Relaxed structures: LaLuCu2O2Se2

Biaxial strain was applied to LaLuCu2O2Se2 in the (100) plane. Positive strain is tensile. The atoms and the rest of the lattice relaxed, so that the only stress is the imposed one.

LaLuCu2O2Se2 (P4mm), -2% biaxial strain in the (100) plane, relaxed in r2SCAN:
{"group": "Pmm2", "cell": {"a": 3.854, "b": 3.983, "c": 8.598}, "sites": [["Cu", "1b", 0, 0.5, 0.3727], ["Cu", "1c", 0.5, 0, 0.3659], ["La", "1a", 0, 0, 0.0013], ["Lu", "1d", 0.5, 0.5, 0.7316], ["O", "1b", 0, 0.5, 0.85], ["O", "1c", 0.5, 0, 0.8462], ["Se", "1a", 0, 0, 0.543], ["Se", "1d", 0.5, 0.5, 0.1891]]}

LaLuCu2O2Se2 (P4mm), -2% biaxial strain in the (100) plane, relaxed in PBEsol:
{"group": "Pmm2", "cell": {"a": 3.826, "b": 3.956, "c": 8.421}, "sites": [["Cu", "1b", 0, 0.5, 0.3725], ["Cu", "1c", 0.5, 0, 0.3655], ["La", "1a", 0, 0, 0.0038], ["Lu", "1d", 0.5, 0.5, 0.7291], ["O", "1b", 0, 0.5, 0.8506], ["O", "1c", 0.5, 0, 0.8461], ["Se", "1a", 0, 0, 0.5448], ["Se", "1d", 0.5, 0.5, 0.1876]]}

LaLuCu2O2Se2 (P4mm), -2% biaxial strain in the (100) plane, relaxed in r2SCAN+D4:
{"group": "Pmm2", "cell": {"a": 3.842, "b": 3.971, "c": 8.542}, "sites": [["Cu", "1b", 0, 0.5, 0.373], ["Cu", "1c", 0.5, 0, 0.366], ["La", "1a", 0, 0, 0.0018], ["Lu", "1d", 0.5, 0.5, 0.7305], ["O", "1b", 0, 0.5, 0.8499], ["O", "1c", 0.5, 0, 0.8459], ["Se", "1a", 0, 0, 0.5438], ["Se", "1d", 0.5, 0.5, 0.1889]]}

LaLuCu2O2Se2 (P4mm), -1% biaxial strain in the (100) plane, relaxed in r2SCAN:
{"group": "Pmm2", "cell": {"a": 3.893, "b": 3.957, "c": 8.686}, "sites": [["Cu", "1b", 0, 0.5, 0.3706], ["Cu", "1c", 0.5, 0, 0.3672], ["La", "1a", 0, 0, 0.0005], ["Lu", "1d", 0.5, 0.5, 0.7331], ["O", "1b", 0, 0.5, 0.8494], ["O", "1c", 0.5, 0, 0.8475], ["Se", "1a", 0, 0, 0.5422], ["Se", "1d", 0.5, 0.5, 0.1894]]}

LaLuCu2O2Se2 (P4mm), -1% biaxial strain in the (100) plane, relaxed in PBEsol:
{"group": "Pmm2", "cell": {"a": 3.865, "b": 3.929, "c": 8.507}, "sites": [["Cu", "1b", 0, 0.5, 0.3703], ["Cu", "1c", 0.5, 0, 0.3668], ["La", "1a", 0, 0, 0.0029], ["Lu", "1d", 0.5, 0.5, 0.7306], ["O", "1b", 0, 0.5, 0.8498], ["O", "1c", 0.5, 0, 0.8476], ["Se", "1a", 0, 0, 0.5439], ["Se", "1d", 0.5, 0.5, 0.1881]]}

LaLuCu2O2Se2 (P4mm), -1% biaxial strain in the (100) plane, relaxed in r2SCAN+D4:
{"group": "Pmm2", "cell": {"a": 3.881, "b": 3.945, "c": 8.629}, "sites": [["Cu", "1b", 0, 0.5, 0.3709], ["Cu", "1c", 0.5, 0, 0.3675], ["La", "1a", 0, 0, 0.0009], ["Lu", "1d", 0.5, 0.5, 0.732], ["O", "1b", 0, 0.5, 0.8492], ["O", "1c", 0.5, 0, 0.8472], ["Se", "1a", 0, 0, 0.543], ["Se", "1d", 0.5, 0.5, 0.1892]]}

LaLuCu2O2Se2 (P4mm), +1% biaxial strain in the (100) plane, relaxed in r2SCAN:
{"group": "Pmm2", "cell": {"a": 3.909, "b": 3.972, "c": 8.861}, "sites": [["Cu", "1b", 0, 0.5, 0.6303], ["Cu", "1c", 0.5, 0, 0.6332], ["La", "1a", 0, 0, 0.0012], ["Lu", "1d", 0.5, 0.5, 0.2641], ["O", "1b", 0, 0.5, 0.1501], ["O", "1c", 0.5, 0, 0.1518], ["Se", "1a", 0, 0, 0.4594], ["Se", "1d", 0.5, 0.5, 0.8101]]}

LaLuCu2O2Se2 (P4mm), +1% biaxial strain in the (100) plane, relaxed in PBEsol:
{"group": "Pmm2", "cell": {"a": 3.879, "b": 3.943, "c": 8.679}, "sites": [["Cu", "1b", 0, 0.5, 0.6306], ["Cu", "1c", 0.5, 0, 0.6339], ["La", "1a", 0, 0, 0.9988], ["Lu", "1d", 0.5, 0.5, 0.2665], ["O", "1b", 0, 0.5, 0.1496], ["O", "1c", 0.5, 0, 0.1516], ["Se", "1a", 0, 0, 0.4581], ["Se", "1d", 0.5, 0.5, 0.8111]]}

LaLuCu2O2Se2 (P4mm), +1% biaxial strain in the (100) plane, relaxed in r2SCAN+D4:
{"group": "Pmm2", "cell": {"a": 3.897, "b": 3.96, "c": 8.804}, "sites": [["Cu", "1b", 0, 0.5, 0.6299], ["Cu", "1c", 0.5, 0, 0.6331], ["La", "1a", 0, 0, 0.0007], ["Lu", "1d", 0.5, 0.5, 0.2653], ["O", "1b", 0, 0.5, 0.1503], ["O", "1c", 0.5, 0, 0.1521], ["Se", "1a", 0, 0, 0.4585], ["Se", "1d", 0.5, 0.5, 0.8102]]}

LaLuCu2O2Se2 (P4mm), +2% biaxial strain in the (100) plane, relaxed in r2SCAN:
{"group": "Pmm2", "cell": {"a": 3.887, "b": 4.011, "c": 8.949}, "sites": [["Cu", "1b", 0, 0.5, 0.6292], ["Cu", "1c", 0.5, 0, 0.6348], ["La", "1a", 0, 0, 0.002], ["Lu", "1d", 0.5, 0.5, 0.2627], ["O", "1b", 0, 0.5, 0.149], ["O", "1c", 0.5, 0, 0.1523], ["Se", "1a", 0, 0, 0.4603], ["Se", "1d", 0.5, 0.5, 0.8098]]}

LaLuCu2O2Se2 (P4mm), +2% biaxial strain in the (100) plane, relaxed in PBEsol:
{"group": "Pmm2", "cell": {"a": 3.856, "b": 3.982, "c": 8.765}, "sites": [["Cu", "1b", 0, 0.5, 0.6295], ["Cu", "1c", 0.5, 0, 0.6358], ["La", "1a", 0, 0, 0.9995], ["Lu", "1d", 0.5, 0.5, 0.265], ["O", "1b", 0, 0.5, 0.1482], ["O", "1c", 0.5, 0, 0.1522], ["Se", "1a", 0, 0, 0.4591], ["Se", "1d", 0.5, 0.5, 0.8107]]}

LaLuCu2O2Se2 (P4mm), +2% biaxial strain in the (100) plane, relaxed in r2SCAN+D4:
{"group": "Pmm2", "cell": {"a": 3.874, "b": 3.999, "c": 8.891}, "sites": [["Cu", "1b", 0, 0.5, 0.6288], ["Cu", "1c", 0.5, 0, 0.6347], ["La", "1a", 0, 0, 0.0015], ["Lu", "1d", 0.5, 0.5, 0.2639], ["O", "1b", 0, 0.5, 0.1491], ["O", "1c", 0.5, 0, 0.1526], ["Se", "1a", 0, 0, 0.4594], ["Se", "1d", 0.5, 0.5, 0.81]]}

LaLuCu2O2Se2 (P4mm), +2% biaxial strain in the (100) plane, other dimensions held, relaxed in r2SCAN:
{"group": "Pmm2", "cell": {"a": 3.933, "b": 4.011, "c": 8.949}, "sites": [["Cu", "1b", 0, 0.5, 0.6305], ["Cu", "1c", 0.5, 0, 0.6338], ["La", "1a", 0, 0, 0.0023], ["Lu", "1d", 0.5, 0.5, 0.2612], ["O", "1b", 0, 0.5, 0.1494], ["O", "1c", 0.5, 0, 0.1514], ["Se", "1a", 0, 0, 0.4615], ["Se", "1d", 0.5, 0.5, 0.81]]}

LaLuCu2O2Se2 (P4mm), +2% biaxial strain in the (100) plane, other dimensions held, relaxed in PBEsol:
{"group": "Pmm2", "cell": {"a": 3.904, "b": 3.982, "c": 8.765}, "sites": [["Cu", "1b", 0, 0.5, 0.6311], ["Cu", "1c", 0.5, 0, 0.6347], ["La", "1a", 0, 0, 0.9999], ["Lu", "1d", 0.5, 0.5, 0.2634], ["O", "1b", 0, 0.5, 0.1488], ["O", "1c", 0.5, 0, 0.1511], ["Se", "1a", 0, 0, 0.4604], ["Se", "1d", 0.5, 0.5, 0.8107]]}

LaLuCu2O2Se2 (P4mm), +2% biaxial strain in the (100) plane, other dimensions held, relaxed in r2SCAN+D4:
{"group": "Pmm2", "cell": {"a": 3.921, "b": 3.999, "c": 8.891}, "sites": [["Cu", "1b", 0, 0.5, 0.6301], ["Cu", "1c", 0.5, 0, 0.6336], ["La", "1a", 0, 0, 0.0019], ["Lu", "1d", 0.5, 0.5, 0.2625], ["O", "1b", 0, 0.5, 0.1497], ["O", "1c", 0.5, 0, 0.1517], ["Se", "1a", 0, 0, 0.4605], ["Se", "1d", 0.5, 0.5, 0.8101]]}
